Relaxed structures from a DFT study of interstitial N in MoS2 (R3m)

They can include metastable forms and reference structures, such as a clean host or a free molecule. Learned potentials proposed many of the starting structures, and made any amorphous part.

A periodic cell (Mo16NS32, net moment 1 μB), relaxed in DD-RSH-CAM:
49
Lattice="6.3508 -3.6667 -6.1949 0 7.3333 -6.1949 6.3508 3.6667 6.1949" pbc="T T T"
S 6.439 3.762 -8.78
S 4.803 0.98 -7.704
S 7.907 0.974 -7.698
S 3.268 3.669 -7.698
S 9.431 3.673 -7.676
S 7.9 6.337 -7.674
S 4.801 6.353 -7.688
N 6.389 3.714 -7.152
Mo 3.19 1.838 -6.176
Mo 9.517 1.836 -6.163
Mo 6.351 7.323 -6.158
Mo 6.352 1.876 -6.104
Mo 4.797 4.564 -6.077
Mo 7.922 4.572 -6.036
S 6.337 -1.83 -4.724
S 1.591 6.387 -4.729
S 11.095 6.394 -4.728
S 4.757 0.888 -4.636
S 7.942 0.885 -4.631
S 3.143 3.663 -4.624
S 9.578 3.658 -4.6
S 4.741 6.445 -4.618
S 7.961 6.465 -4.6
S 6.347 3.656 -4.476
S 3.177 1.831 -1.557
S 9.517 1.831 -1.563
S 6.347 7.318 -1.565
S 4.737 10.063 -1.58
S 6.348 1.805 -1.529
S 4.738 4.592 -1.53
S 7.958 4.593 -1.536
Mo 3.183 -0.01 -0.022
Mo 9.514 -0.01 -0.025
Mo 4.759 2.744 -0.011
Mo 7.94 2.747 -0.016
Mo 1.587 2.753 -0.024
Mo 11.11 2.759 -0.034
Mo 6.351 5.496 -0.016
Mo 4.751 8.234 -0.027
Mo 7.951 8.231 -0.036
S 3.165 1.826 1.515
S 9.534 1.832 1.508
S 6.351 1.852 1.536
S 4.776 4.572 1.534
S 7.932 4.576 1.527
S 6.356 7.333 1.507
S 7.955 2.734 4.617
S 6.35 5.511 4.619
Mo 6.344 3.652 6.141

A periodic cell (Mo16NS32, charge -1), relaxed in DD-RSH-CAM:
49
Lattice="6.3508 -3.6667 -6.1949 0 7.3333 -6.1949 6.3508 3.6667 6.1949" pbc="T T T"
S 6.385 3.691 -8.778
S 4.825 1.001 -7.684
S 7.879 1.004 -7.683
S 3.288 3.674 -7.683
S 9.414 3.676 -7.676
S 4.814 6.318 -7.683
S 7.892 6.316 -7.677
N 6.361 3.673 -7.132
Mo 3.189 1.838 -6.167
Mo 9.516 1.837 -6.163
Mo 6.352 7.32 -6.165
Mo 6.353 1.873 -6.048
Mo 4.802 4.562 -6.042
Mo 7.904 4.562 -6.034
S 6.351 -1.818 -4.737
S 1.606 6.409 -4.739
S 11.102 6.411 -4.732
S 4.739 0.874 -4.614
S 7.963 0.872 -4.612
S 3.131 3.662 -4.61
S 9.575 3.661 -4.603
S 4.745 6.461 -4.61
S 7.958 6.464 -4.605
S 6.35 3.662 -4.438
S 3.18 1.834 -1.571
S 9.522 1.831 -1.569
S 6.349 7.328 -1.567
S 6.352 1.798 -1.542
S 4.734 4.603 -1.537
S 7.967 4.602 -1.538
Mo 3.194 -0.015 -0.039
Mo 9.511 -0.014 -0.032
Mo 4.765 2.747 -0.03
Mo 7.94 2.747 -0.029
Mo 1.587 2.763 -0.038
Mo 11.117 2.762 -0.038
Mo 6.352 5.501 -0.025
Mo 4.748 8.24 -0.029
Mo 7.957 8.24 -0.035
S 3.172 1.828 1.495
S 9.531 1.83 1.497
S 6.351 1.855 1.522
S 4.781 4.571 1.523
S 7.925 4.573 1.522
S 6.355 7.341 1.5
S 4.739 2.732 4.611
S 7.961 2.732 4.605
S 6.35 5.523 4.603
Mo 6.353 3.663 6.134

A periodic cell (Mo16NS32, charge -3), relaxed in DD-RSH-CAM:
49
Lattice="6.3508 -3.6667 -6.1949 0 7.3333 -6.1949 6.3508 3.6667 6.1949" pbc="T T T"
N 8.635 4.21 -8.278
S 6.333 -1.826 -7.715
S 7.937 0.947 -7.716
S 6.215 3.73 -7.694
S 11.08 6.401 -7.726
Mo 8.05 4.577 -6.337
Mo 7.911 -0.891 -6.183
Mo 3.165 1.839 -6.174
Mo 6.322 1.856 -6.22
Mo 1.603 4.552 -6.162
Mo 4.597 4.62 -6.169
Mo 12.659 7.335 -6.187
S 6.324 -1.825 -4.654
S 4.77 0.932 -4.656
S 7.901 0.95 -4.661
S 9.5 3.67 -4.693
S 6.368 3.756 -4.749
S 7.883 6.391 -4.724
S 11.075 6.426 -4.66
S 3.142 3.641 -4.589
S 1.539 6.411 -4.649
S 4.726 6.451 -4.648
S 3.575 7.081 -1.766
S 9.474 7.309 -1.555
S 4.698 -0.875 -1.516
S 7.836 -0.793 -1.537
S 3.156 1.855 -1.505
S 6.325 1.879 -1.525
S 9.504 1.852 -1.535
S 4.79 4.551 -1.524
S 7.934 4.582 -1.507
S 11.088 4.595 -1.538
S 6.397 7.319 -1.508
S 7.907 10.082 -1.507
Mo 3.137 0.02 0.032
Mo 9.494 0.015 -0.019
Mo 6.258 0.079 0.011
Mo 4.767 2.773 0.034
Mo 7.922 2.755 0.022
Mo 11.098 2.762 0.005
Mo 3.228 5.455 0.024
Mo 6.356 5.489 0.032
Mo 4.778 8.212 0.003
S 9.518 1.827 1.544
S 3.153 1.873 1.549
S 6.336 1.857 1.575
S 4.785 4.582 1.593
S 7.942 4.575 1.558
S 6.346 7.319 1.569

A periodic cell (Mo16NS32, charge -2, net moment 1 μB), relaxed in DD-RSH-CAM:
49
Lattice="6.3508 -3.6667 -6.1949 0 7.3333 -6.1949 6.3508 3.6667 6.1949" pbc="T T T"
N 8.586 4.219 -8.174
S 6.173 3.675 -7.757
S 6.343 -1.826 -7.715
S 7.938 0.939 -7.715
S 1.575 6.421 -7.697
S 4.718 6.445 -7.694
S 11.101 6.404 -7.722
Mo 7.729 4.706 -6.33
Mo 7.921 -0.9 -6.178
Mo 6.306 1.855 -6.225
Mo 1.58 4.58 -6.157
Mo 4.691 4.575 -6.175
Mo 3.14 7.35 -6.157
S 9.426 3.723 -4.862
S 4.763 0.917 -4.662
S 7.915 0.952 -4.671
S 6.315 3.678 -4.682
S 4.752 6.431 -4.656
S 7.914 6.445 -4.685
S 11.075 6.421 -4.675
S 6.327 -1.822 -4.65
S 3.15 3.652 -4.62
S 1.553 6.424 -4.633
S 3.578 7.098 -1.733
S 7.843 -0.782 -1.571
S 3.163 1.846 -1.496
S 6.333 1.875 -1.516
S 9.508 1.862 -1.543
S 4.806 4.529 -1.527
S 7.929 4.589 -1.512
S 11.078 4.581 -1.541
S 6.421 7.317 -1.527
S 9.48 7.329 -1.512
Mo 9.486 0.019 -0.04
Mo 12.683 0.007 0.014
Mo 6.327 0.068 0.016
Mo 4.767 2.756 0.043
Mo 7.935 2.762 0.02
Mo 11.096 2.757 0.001
Mo 3.252 5.419 0.008
Mo 6.357 5.494 0.035
Mo 9.513 5.493 0.02
Mo 4.87 8.224 0.006
S 9.521 1.823 1.53
S 3.152 1.859 1.561
S 6.354 1.857 1.578
S 4.786 4.574 1.595
S 7.942 4.577 1.563
S 6.365 7.316 1.593
